Relaxed structures: CuSbAs2

Biaxial strain was applied to CuSbAs2 in the (001) plane. Positive strain is tensile. Indices refer to the conventional cell of the ordered crystal (I-42d). The atoms and the rest of the lattice relaxed, so that the only stress is the imposed one.

CuSbAs2 (I-42d), relaxed in PBEsol (VASP):
{"group": "I-42d", "cell": {"a": 5.744, "c": 11.608}, "sites": [["As", "8d", 0.2026, 0.75, 0.125], ["Cu", "4a", 0, 0, 0], ["Sb", "4b", 0, 0, 0.5]]}

CuSbAs2 (I-42d), -3% biaxial strain in the (001) plane, relaxed in r2SCAN (VASP):
{"group": "I-42d", "cell": {"a": 5.597, "c": 12.007}, "sites": [["As", "8d", 0.203, 0.75, 0.125], ["Cu", "4a", 0, 0, 0], ["Sb", "4b", 0, 0, 0.5]]}

CuSbAs2 (I-42d), -3% biaxial strain in the (001) plane, relaxed in PBEsol (VASP):
{"group": "I-42d", "cell": {"a": 5.572, "c": 12.029}, "sites": [["As", "8d", 0.1992, 0.75, 0.125], ["Cu", "4a", 0, 0, 0], ["Sb", "4b", 0, 0, 0.5]]}

CuSbAs2 (I-42d), -1.5% biaxial strain in the (001) plane, relaxed in r2SCAN (VASP):
{"group": "I-42d", "cell": {"a": 5.684, "c": 11.818}, "sites": [["As", "8d", 0.2046, 0.75, 0.125], ["Cu", "4a", 0, 0, 0], ["Sb", "4b", 0, 0, 0.5]]}

CuSbAs2 (I-42d), -1.5% biaxial strain in the (001) plane, relaxed in PBEsol (VASP):
{"group": "I-42d", "cell": {"a": 5.658, "c": 11.819}, "sites": [["As", "8d", 0.201, 0.75, 0.125], ["Cu", "4a", 0, 0, 0], ["Sb", "4b", 0, 0, 0.5]]}

CuSbAs2 (I-42d), +1.5% biaxial strain in the (001) plane, relaxed in r2SCAN (VASP):
{"group": "I-42d", "cell": {"a": 5.857, "c": 11.443}, "sites": [["As", "8d", 0.2077, 0.75, 0.125], ["Cu", "4a", 0, 0, 0], ["Sb", "4b", 0, 0, 0.5]]}

CuSbAs2 (I-42d), +1.5% biaxial strain in the (001) plane, relaxed in PBEsol (VASP):
{"group": "I-42d", "cell": {"a": 5.83, "c": 11.402}, "sites": [["As", "8d", 0.2041, 0.75, 0.125], ["Cu", "4a", 0, 0, 0], ["Sb", "4b", 0, 0, 0.5]]}

CuSbAs2 (I-42d), +3% biaxial strain in the (001) plane, relaxed in r2SCAN (VASP):
{"group": "I-42d", "cell": {"a": 5.943, "c": 11.255}, "sites": [["As", "8d", 0.2092, 0.75, 0.125], ["Cu", "4a", 0, 0, 0], ["Sb", "4b", 0, 0, 0.5]]}

CuSbAs2 (I-42d), +3% biaxial strain in the (001) plane, relaxed in PBEsol (VASP):
{"group": "I-42d", "cell": {"a": 5.916, "c": 11.193}, "sites": [["As", "8d", 0.2054, 0.75, 0.125], ["Cu", "4a", 0, 0, 0], ["Sb", "4b", 0, 0, 0.5]]}

CuSbAs2 (I-42d), +3% biaxial strain in the (001) plane, other dimensions held, relaxed in r2SCAN (VASP):
{"group": "I-42d", "cell": {"a": 5.943, "c": 11.63}, "sites": [["As", "8d", 0.209, 0.75, 0.125], ["Cu", "4a", 0, 0, 0], ["Sb", "4b", 0, 0, 0.5]]}

CuSbAs2 (I-42d), +3% biaxial strain in the (001) plane, other dimensions held, relaxed in PBEsol (VASP):
{"group": "I-42d", "cell": {"a": 5.916, "c": 11.608}, "sites": [["As", "8d", 0.2051, 0.75, 0.125], ["Cu", "4a", 0, 0, 0], ["Sb", "4b", 0, 0, 0.5]]}
